Relaxed structures: Th3Sb4

In Th3Sb4, one Sb atom in 16 was replaced by S, Ge or Te. All runs used one cell of 28 atoms, in which the atoms and the lattice relaxed.

Th3Sb4 (I-43d), relaxed in r2SCAN (VASP):
{"group": "I-43d", "cell": {"a": 9.465}, "sites": [["Sb", "16c", 0.0787, 0.0787, 0.0787], ["Th", "12a", 0, 0.25, 0.375]]}

Th3Sb4 (I-43d), relaxed in PBEsol (VASP):
{"group": "I-43d", "cell": {"a": 9.323}, "sites": [["Sb", "16c", 0.0796, 0.0796, 0.0796], ["Th", "12a", 0, 0.25, 0.375]]}

Th3Sb4 (I-43d), relaxed in N12 (VASP):
{"group": "I-43d", "cell": {"a": 9.263}, "sites": [["Sb", "16c", 0.0804, 0.0804, 0.0804], ["Th", "12a", 0, 0.25, 0.375]]}

S substituting for Sb in Th3Sb4 (I-43d), 1 in 16, relaxed in r2SCAN (VASP):
{"group": "R3", "cell": {"a": 13.336, "c": 16.312}, "sites": [["S", "3a", 0, 0, 0.8124], ["Sb", "3a", 0, 0, 0.0755], ["Sb", "3a", 0, 0, 0.3278], ["Sb", "3a", 0, 0, 0.5775], ["Sb", "9b", 0.113, 0.728, 0.058], ["Sb", "9b", 0.1146, 0.385, 0.8072], ["Sb", "9b", 0.1148, 0.3865, 0.3075], ["Sb", "9b", 0.1161, 0.7295, 0.56], ["Th", "9b", 0.0398, 0.838, 0.7114], ["Th", "9b", 0.0409, 0.2085, 0.4579], ["Th", "9b", 0.0409, 0.2093, 0.9583], ["Th", "9b", 0.0413, 0.8324, 0.2086]]}

S substituting for Sb in Th3Sb4 (I-43d), 1 in 16, relaxed in PBEsol (VASP):
{"group": "R3", "cell": {"a": 13.142, "c": 16.019}, "sites": [["S", "3a", 0, 0, 0.8246], ["Sb", "3a", 0, 0, 0.0783], ["Sb", "3a", 0, 0, 0.3296], ["Sb", "3a", 0, 0, 0.5792], ["Sb", "9b", 0.1112, 0.7267, 0.0562], ["Sb", "9b", 0.1122, 0.7286, 0.5606], ["Sb", "9b", 0.1128, 0.3874, 0.3063], ["Sb", "9b", 0.1148, 0.3873, 0.8052], ["Th", "9b", 0.0395, 0.8393, 0.7132], ["Th", "9b", 0.0399, 0.2052, 0.9551], ["Th", "9b", 0.0406, 0.2086, 0.4575], ["Th", "9b", 0.0423, 0.8332, 0.2087]]}

S substituting for Sb in Th3Sb4 (I-43d), 1 in 16, relaxed in N12 (VASP):
{"group": "R3", "cell": {"a": 13.059, "c": 15.913}, "sites": [["S", "3a", 0, 0, 0.828], ["Sb", "3a", 0, 0, 0.0792], ["Sb", "3a", 0, 0, 0.3305], ["Sb", "3a", 0, 0, 0.5797], ["Sb", "9b", 0.1097, 0.7284, 0.5616], ["Sb", "9b", 0.1104, 0.7261, 0.0557], ["Sb", "9b", 0.1116, 0.3883, 0.3056], ["Sb", "9b", 0.1151, 0.3886, 0.804], ["Th", "9b", 0.0382, 0.839, 0.7145], ["Th", "9b", 0.0395, 0.204, 0.9537], ["Th", "9b", 0.0407, 0.2088, 0.4569], ["Th", "9b", 0.0428, 0.8339, 0.2087]]}

Ge substituting for Sb in Th3Sb4 (I-43d), 1 in 16, relaxed in r2SCAN (VASP):
{"group": "R3", "cell": {"a": 13.344, "c": 16.32}, "sites": [["Ge", "3a", 0, 0, 0.8295], ["Sb", "3a", 0, 0, 0.0791], ["Sb", "3a", 0, 0, 0.3289], ["Sb", "3a", 0, 0, 0.5777], ["Sb", "9b", 0.1111, 0.7272, 0.0574], ["Sb", "9b", 0.1133, 0.3857, 0.3067], ["Sb", "9b", 0.1147, 0.3863, 0.8059], ["Sb", "9b", 0.1152, 0.7298, 0.558], ["Th", "9b", 0.0402, 0.8387, 0.7119], ["Th", "9b", 0.0402, 0.2082, 0.4579], ["Th", "9b", 0.0412, 0.2042, 0.9552], ["Th", "9b", 0.0415, 0.8331, 0.2087]]}

Ge substituting for Sb in Th3Sb4 (I-43d), 1 in 16, relaxed in PBEsol (VASP):
{"group": "R3", "cell": {"a": 13.151, "c": 16.065}, "sites": [["Ge", "3a", 0, 0, 0.8306], ["Sb", "3a", 0, 0, 0.0798], ["Sb", "3a", 0, 0, 0.3297], ["Sb", "3a", 0, 0, 0.5785], ["Sb", "9b", 0.1106, 0.7261, 0.0569], ["Sb", "9b", 0.1123, 0.3863, 0.3064], ["Sb", "9b", 0.114, 0.7289, 0.5582], ["Sb", "9b", 0.1142, 0.387, 0.8054], ["Th", "9b", 0.0397, 0.8384, 0.7121], ["Th", "9b", 0.0406, 0.2082, 0.4579], ["Th", "9b", 0.0413, 0.2043, 0.9551], ["Th", "9b", 0.0419, 0.8334, 0.2085]]}

Ge substituting for Sb in Th3Sb4 (I-43d), 1 in 16, relaxed in N12 (VASP):
{"group": "R3", "cell": {"a": 13.065, "c": 15.967}, "sites": [["Ge", "3a", 0, 0, 0.8325], ["Sb", "3a", 0, 0, 0.0802], ["Sb", "3a", 0, 0, 0.3305], ["Sb", "3a", 0, 0, 0.5789], ["Sb", "9b", 0.1096, 0.7248, 0.0566], ["Sb", "9b", 0.1114, 0.3867, 0.3061], ["Sb", "9b", 0.113, 0.7281, 0.5583], ["Sb", "9b", 0.1143, 0.3878, 0.8047], ["Th", "9b", 0.0392, 0.8384, 0.7123], ["Th", "9b", 0.0404, 0.2082, 0.4578], ["Th", "9b", 0.0414, 0.2048, 0.955], ["Th", "9b", 0.0421, 0.8338, 0.2085]]}

Te substituting for Sb in Th3Sb4 (I-43d), 1 in 16, relaxed in r2SCAN (VASP):
{"group": "R3", "cell": {"a": 13.389, "c": 16.387}, "sites": [["Sb", "3a", 0, 0, 0.0768], ["Sb", "3a", 0, 0, 0.3281], ["Sb", "3a", 0, 0, 0.5788], ["Sb", "9b", 0.1143, 0.3848, 0.8079], ["Sb", "9b", 0.1148, 0.7284, 0.5571], ["Sb", "9b", 0.1149, 0.729, 0.058], ["Sb", "9b", 0.1152, 0.3861, 0.3078], ["Te", "3a", 0, 0, 0.8259], ["Th", "9b", 0.0412, 0.2081, 0.4582], ["Th", "9b", 0.0413, 0.8334, 0.2084], ["Th", "9b", 0.0415, 0.2106, 0.9598], ["Th", "9b", 0.0422, 0.8312, 0.7063]]}

Te substituting for Sb in Th3Sb4 (I-43d), 1 in 16, relaxed in PBEsol (VASP):
{"group": "R3", "cell": {"a": 13.195, "c": 16.142}, "sites": [["Sb", "3a", 0, 0, 0.079], ["Sb", "3a", 0, 0, 0.3295], ["Sb", "3a", 0, 0, 0.5799], ["Sb", "9b", 0.1132, 0.3859, 0.8073], ["Sb", "9b", 0.1133, 0.7263, 0.5568], ["Sb", "9b", 0.1138, 0.7272, 0.0568], ["Sb", "9b", 0.1145, 0.387, 0.3068], ["Te", "3a", 0, 0, 0.8288], ["Th", "9b", 0.0412, 0.2099, 0.9597], ["Th", "9b", 0.0416, 0.8332, 0.2085], ["Th", "9b", 0.0417, 0.2085, 0.4583], ["Th", "9b", 0.043, 0.8333, 0.7068]]}

Te substituting for Sb in Th3Sb4 (I-43d), 1 in 16, relaxed in N12 (VASP):
{"group": "R3", "cell": {"a": 13.113, "c": 16.036}, "sites": [["Sb", "3a", 0, 0, 0.0799], ["Sb", "3a", 0, 0, 0.3304], ["Sb", "3a", 0, 0, 0.5806], ["Sb", "9b", 0.1124, 0.7252, 0.5566], ["Sb", "9b", 0.1128, 0.3865, 0.8071], ["Sb", "9b", 0.1134, 0.7263, 0.0565], ["Sb", "9b", 0.114, 0.3875, 0.3065], ["Te", "3a", 0, 0, 0.8295], ["Th", "9b", 0.0411, 0.2097, 0.9595], ["Th", "9b", 0.0417, 0.8334, 0.2085], ["Th", "9b", 0.0418, 0.2086, 0.4583], ["Th", "9b", 0.0429, 0.8332, 0.707]]}
